Relaxed structures: CuGa5Te8

One point defect at a time was put into CuGa5Te8: Cu-on-Ga antisite (site 1 of 2); Ga vacancy (site 2 of 2); Te vacancy (next to 3 Ga). The perfect cell has 28 atoms. Its lattice was held, and the atoms relaxed.

A neutral Cu-on-Ga antisite (site 1 of 2) in CuGa5Te8 (P-42m), 28-atom cell, relaxed in r2SCAN (VASP):
{"group": "I-4m2", "cell": {"a": 8.405, "c": 24.106}, "sites": [["Cu", "2a", 0, 0, 0], ["Cu", "2b", 0, 0, 0.5], ["Cu", "2d", 0, 0.5, 0.75], ["Ga", "2c", 0, 0.5, 0.25], ["Ga", "16j", 0.2435, 0.2469, 0.8758], ["Te", "8i", 0, 0.2335, 0.3086], ["Te", "8i", 0, 0.2404, 0.8069], ["Te", "8i", 0, 0.2567, 0.559], ["Te", "8i", 0, 0.2605, 0.057]]}

A neutral Cu-on-Ga antisite (site 1 of 2) in CuGa5Te8 (P-42m), 28-atom cell, relaxed in PBEsol (GPAW):
{"group": "I-4m2", "cell": {"a": 8.316, "c": 23.697}, "sites": [["Cu", "2a", 0, 0, 0], ["Cu", "2b", 0, 0, 0.5], ["Cu", "2d", 0, 0.5, 0.75], ["Ga", "2c", 0, 0.5, 0.25], ["Ga", "16j", 0.2433, 0.2468, 0.8759], ["Te", "8i", 0, 0.227, 0.3074], ["Te", "8i", 0, 0.2358, 0.8051], ["Te", "8i", 0, 0.262, 0.5568], ["Te", "8i", 0, 0.2655, 0.0549]]}

A neutral Ga vacancy (site 2 of 2) in CuGa5Te8 (P-42m), 28-atom cell, relaxed in r2SCAN (VASP):
27
Lattice="-5.9432 5.9432 0 -5.9432 -5.9432 0 5.9432 0 12.0531" pbc="T T T"
Cu -5.868 -0.026 0.055
Cu -0.076 0.026 0.055
Te -7.477 1.513 1.428
Te -4.41 4.43 1.428
Te -4.521 -1.556 1.544
Te -1.422 1.556 1.544
Ga -2.972 0 2.901
Ga -5.943 2.972 2.995
Ga -8.915 0 3.11
Te -4.623 -4.417 4.43
Te -7.263 -1.526 4.43
Te -1.394 -1.385 4.636
Te -4.549 1.385 4.636
Ga -3.009 -3.069 5.938
Ga -2.935 3.069 5.938
Te -1.377 -4.591 7.422
Te -4.541 -1.423 7.41
Te 1.377 -1.352 7.422
Te -1.402 1.423 7.41
Ga 0 -2.972 9.062
Ga -2.972 0 9.056
Ga 2.972 0 9.1
Ga 0 2.972 9.102
Te -1.513 -1.509 10.651
Te -4.43 1.509 10.651
Te 1.566 1.556 10.706
Te -1.566 4.387 10.706

A neutral Ga vacancy (site 2 of 2) in CuGa5Te8 (P-42m), 28-atom cell, relaxed in PBEsol (GPAW):
27
Lattice="-5.8804 5.8804 0 -5.8804 -5.8804 0 5.8804 0 11.8487" pbc="T T T"
Cu -5.817 -0.029 0.057
Cu -0.063 0.029 0.057
Te -7.438 1.541 1.338
Te -4.322 4.34 1.338
Te -4.532 -1.599 1.548
Te -1.349 1.599 1.548
Ga -2.94 0 2.825
Ga -5.88 2.94 2.933
Ga -8.821 0 3.023
Te -4.649 -4.368 4.306
Te -7.112 -1.512 4.306
Te -1.357 -1.336 4.581
Te -4.523 1.336 4.581
Ga -3.003 -3.038 5.825
Ga -2.877 3.038 5.825
Te -1.341 -4.584 7.25
Te -4.54 -1.374 7.27
Te 1.341 -1.297 7.25
Te -1.34 1.374 7.27
Ga 0 -2.94 8.893
Ga -2.94 0 8.919
Ga 2.94 0 8.964
Ga 0 2.94 8.992
Te -1.52 -1.531 10.522
Te -4.36 1.531 10.522
Te 1.588 1.563 10.606
Te -1.588 4.317 10.606

A neutral Te vacancy (next to 3 Ga) in CuGa5Te8 (P-42m), 28-atom cell, relaxed in r2SCAN (VASP):
27
Lattice="-5.9432 5.9432 0 -5.9432 -5.9432 0 5.9432 0 12.0531" pbc="T T T"
Cu -5.91 -5.91 0.024
Cu -5.974 -0.031 0.007
Te -4.364 -1.469 1.474
Te -7.412 1.58 1.474
Te -1.284 1.632 1.592
Te -4.312 4.659 1.592
Ga -2.857 0.065 2.988
Ga -5.879 3.086 2.988
Ga -5.655 -2.948 3.288
Ga -8.891 0.288 3.288
Te -4.502 1.441 4.624
Te -1.549 -1.549 4.667
Te -7.265 -1.322 4.745
Ga -3.464 -3.464 5.212
Ga -2.935 3.008 6.067
Te -1.577 -4.552 7.292
Te -4.552 -1.577 7.292
Te 1.367 -1.367 7.42
Te -1.367 1.367 7.42
Ga -0.133 -3.024 8.956
Ga -3.024 -0.133 8.956
Ga 2.985 0.015 9.085
Ga 0.015 2.985 9.085
Te -4.46 1.483 10.481
Te -1.561 -1.561 10.632
Te 1.53 1.53 10.711
Te -1.524 4.419 10.689

A neutral Te vacancy (next to 3 Ga) in CuGa5Te8 (P-42m), 28-atom cell, relaxed in PBEsol (GPAW):
27
Lattice="-5.8804 5.8804 0 -5.8804 -5.8804 0 5.8804 0 11.8487" pbc="T T T"
Cu -5.852 -5.852 0.02
Cu -5.918 -0.038 0.011
Te -4.286 -1.488 1.385
Te -7.369 1.595 1.385
Te -1.27 1.65 1.527
Te -4.231 4.61 1.527
Ga -2.823 0.063 2.919
Ga -5.818 3.057 2.919
Ga -5.543 -2.948 3.253
Ga -8.829 0.338 3.253
Te -1.529 -1.529 4.627
Te -4.489 1.391 4.561
Te -7.15 -1.27 4.668
Ga -3.437 -3.437 5.133
Ga -2.896 2.984 5.955
Te -1.548 -4.53 7.126
Te -4.53 -1.548 7.126
Te 1.318 -1.314 7.268
Te -1.314 1.318 7.268
Ga -0.146 -2.983 8.806
Ga -2.983 -0.146 8.806
Ga 2.947 0.015 8.952
Ga 0.015 2.947 8.952
Te -4.397 1.484 10.328
Te -1.583 -1.583 10.522
Te 1.541 1.541 10.604
Te -1.54 4.34 10.57
